HfFe6Al6 (Immm)

The starting structure is Materials Project mp-1224395.

VASP relaxed the atoms and the lattice in PBE, with PBE PAW potentials (Al, Fe_pv, Hf_pv), a 520 eV cutoff, Gaussian smearing of 0.1 eV and 6×6×6 k-points along the computed cell's own vectors. The spins are collinear and spin–orbit coupling is left out, so no moment has an orbital part. An atom's moment is the part within a sphere round it, so the atoms' moments needn't add up to the cell's. In a test, such moments on V to Ni lay typically 0.2 to 0.4 μB from measured ordered moments. In a test, a search of spin orders like the one below ended with antiparallel spins for three in four known antiferromagnets, and with parallel ones for seven in eight ferromagnets.

Computing times, on virtual CPUs of a shared Intel Xeon server
Method | k-points | Work | Runs | Total CPU time
PBE (VASP) | 6×6×6 | 1 cell of 13 atoms, relaxed | 6 | 3.5 h
A total includes any relaxation, mostly from another method's geometry, and further runs for band edges, spin states, other properties or references, whose cells and meshes can differ.

The PBE formation energy is against the pure elements, each relaxed by the same method, and has no fitted corrections. In a test on known compounds, such values lay typically 0.05 eV per atom from measured enthalpies, and over 0.18 in one case of ten. It doesn't show whether the crystal is stable against other compounds.

The crystal is orthorhombic (Immm). Its 13-atom cell in fractional coordinates:
a, b, c = 6.467, 6.467, 6.467 Å; α, β, γ = 135.11°, 99.14°, 97.62°
Al 0.3438 0.3438 0
Al 0.6562 0.6562 0
Al 0.6645 0 0.6645
Al 0.3355 0 0.3355
Al 0.8153 0.3153 0.5
Al 0.1847 0.6847 0.5
Fe 0.5 0 0
Fe 0.5 0.5 0.5
Fe 0 0 0.5
Fe 0 0.5 0
Fe 0.2386 0.5 0.7386
Fe 0.7614 0.5 0.2614
Hf 0 0 0

Spin moments in μB, in the same order of atoms:
PBE: −0.03 −0.03 −0.03 −0.03 −0.03 −0.03 1.72 1.72 1.72 1.72 1.78 1.78 −0.18

Net spin moment of the 13-atom cell: PBE gives 9.76 μB
Formation energy: PBE gives −0.385 eV/atom
Volume: PBE gives 13.57 Å³ per atom

In PBE the state given has parallel spins, and no gap or one of under 0.1 eV. Its spins started with sizes of 3 μB on Fe. The crystal was first relaxed from a start with parallel spins, and two other patterns of signs were then tried at that geometry. The first state is the one given. The nearest other had antiparallel spins that cancel, and lay 10 meV per atom of Fe above it. An order that wasn't tried may lie lower. The relaxation kept the symmetry of the atoms and their starting spins. Any distortions of under 0.02 Å were then averaged out.